Relaxed structures: Co3NiSi8

One point defect at a time was put into Co3NiSi8: Co vacancy (site 1 of 2); Co vacancy (site 2 of 2); Si-on-Co antisite (site 2 of 2). The perfect cell has 24 atoms. Its lattice was held, and the atoms relaxed.

A neutral Co vacancy (site 1 of 2) in Co3NiSi8 (Cmmm), 24-atom cell, relaxed in PBE (VASP):
{"group": "C2/m", "cell": {"a": 13.157, "b": 7.58, "c": 7.602, "beta": 125.3}, "sites": [["Co", "2b", 0, 0.5, 0], ["Co", "2c", 0, 0, 0.5], ["Co", "2d", 0, 0.5, 0.5], ["Co", "4e", 0.25, 0.25, 0], ["Ni", "4f", 0.25, 0.25, 0.5], ["Si", "4i", 0.1179, 0, 0.3591], ["Si", "4i", 0.1219, 0.5, 0.3729], ["Si", "4i", 0.1247, 0.5, 0.8741], ["Si", "4i", 0.126, 0, 0.8755], ["Si", "8j", 0.1225, 0.246, 0.1192], ["Si", "8j", 0.1238, 0.2508, 0.6265]]}

A neutral Co vacancy (site 2 of 2) in Co3NiSi8 (Cmmm), 24-atom cell, relaxed in PBE (VASP):
{"group": "Immm", "cell": {"a": 7.58, "b": 7.602, "c": 10.739}, "sites": [["Co", "2a", 0, 0, 0], ["Co", "8k", 0.25, 0.25, 0.25], ["Ni", "2c", 0, 0, 0.5], ["Ni", "2d", 0, 0.5, 0], ["Si", "8l", 0, 0.2475, 0.1257], ["Si", "8l", 0, 0.2595, 0.3776], ["Si", "8m", 0.2485, 0.5, 0.3766], ["Si", "8m", 0.2496, 0.5, 0.1273]]}

A neutral Si-on-Co antisite (site 2 of 2) in Co3NiSi8 (Cmmm), 24-atom cell, relaxed in PBE (VASP):
{"group": "Immm", "cell": {"a": 7.58, "b": 7.602, "c": 10.739}, "sites": [["Co", "2a", 0, 0, 0], ["Co", "8k", 0.25, 0.25, 0.25], ["Ni", "2c", 0, 0, 0.5], ["Ni", "2d", 0, 0.5, 0], ["Si", "2b", 0, 0.5, 0.5], ["Si", "8l", 0, 0.2396, 0.3675], ["Si", "8l", 0, 0.25, 0.1238], ["Si", "8m", 0.2365, 0, 0.1311], ["Si", "8m", 0.2464, 0.5, 0.1262]]}
